Crystal record: C4H10N4Se2 (P21/c)

This crystal was derived from C4H10N4O2 (P21/c) by replacing O by Se.

Method
The geometry is from HSE06+D3 (VASP, 520 eV cutoff) under symmetry constraints. Single-point runs followed with OFR2 (VASP). Values from r2SCAN+D3(BJ) (our DFT code) follow a separate relaxation.

Computing times, on virtual CPUs of a shared AMD EPYC server
Method | k-points | One run
HSE06+D3 (VASP) | 3×3×2 | not given
r2SCAN+D3(BJ) (our DFT code) | 4×4×2 | 98 s on 1 CPU
OFR2 (VASP) | 4×4×2 | not given
r2SCAN+D3(BJ)-ATM (our DFT code) | 4×4×2 | 53 s on 1 CPU
DSH (our DFT code) | 2×2×1 | 88 s on 1 CPU
HSE06+BSE (VASP) | 5×5×2 | not given
One run is the wall time to compute the 40-atom cell from scratch, at fixed geometry with those k-points, plus any analysis of its bands, orbitals and charges, which differs between methods. One run of DSH (our DFT code) leaves out the run for its permittivity. Semilocal runs correct the energies, forces and stresses of HSE06+D3 (VASP) for a coarse k-mesh, and a single run's time leaves them out. The time of a method with +BSE in its name includes its semilocal bands and screening, but not the run whose gap it borrows.

An atom moved by 1.4 Å as the cell relaxed, so its bonds may not be those that it was built with. The cell's proportions changed by 28% as it relaxed. The formation energy's elemental references include diamond-cubic C. HSE06+D3 (VASP): In tests on layered crystals, this functional mostly had a layer's own lattice within 1%, but put the layers 2 to 3% too far apart. OFR2 is an orbital-free form of r2SCAN, made for metals, which takes the density's Laplacian in place of the kinetic energy density. OFR2 typically makes a semiconductor's gap 1.0 eV too narrow. The HSE06+D3 k-mesh is coarse, which can put its gap about 0.05 eV off.

Structure
Monoclinic, P21/c (No. 14), with a = 4.940 Å, b = 6.093 Å, c = 14.644 Å, β = 107.0°
H 4e (0.129, 0.455, 0.2014), 4e (0.278, 0.699, 0.1771), 4e (0.250, 0.161, 0.0144), 4e (0.322, 0.100, 0.4051), 4e (0.363, 0.714, 0.0194)
C 4e (0.309, 0.434, 0.0957), 4e (0.524, 0.059, 0.4575)
N 4e (0.220, 0.234, 0.0731), 4e (0.256, 0.534, 0.1687)
Se 4e (0.001, 0.071, 0.1339)

Properties
Band gap (eV): HSE06+D3 gives 3.66, r2SCAN+D3(BJ) gives 2.78, OFR2 gives 2.56
Formation energy (eV/atom): r2SCAN+D3(BJ) gives −0.128
Volume per atom (Å³): HSE06+D3 gives 10.54, r2SCAN+D3(BJ) gives 10.43
Harmonic-mean electron mass (m_e): HSE06+D3 gives 0.991, r2SCAN+D3(BJ) gives 1.126, OFR2 gives 1.043

In HSE06+D3 the gap is indirect. The hybrid DSH in our DFT code disagrees on the band gap, giving 4.89 eV. The machine-learned potential SevenNet-0+D3(BJ) has no result, as it relaxes the crystal to another structure. Excitons were added by the Bethe-Salpeter equation (HSE06+BSE, in VASP), on r2SCAN bands moved rigidly to the gap of HSE06+D3. In tests, such excitons' binding energies lay 10 to 90% above those of published calculations. The ions are held still. In a polar crystal their screening weakens the real binding, at times severalfold if it is well under 1 eV. In HSE06+BSE, the lowest direct exciton's binding energy is 1.26 eV. The binding energy counts from the smallest direct gap, and that exciton is dark or weak.

Stability
At 0 K, rVV10 in our DFT code finds it unstable against strain.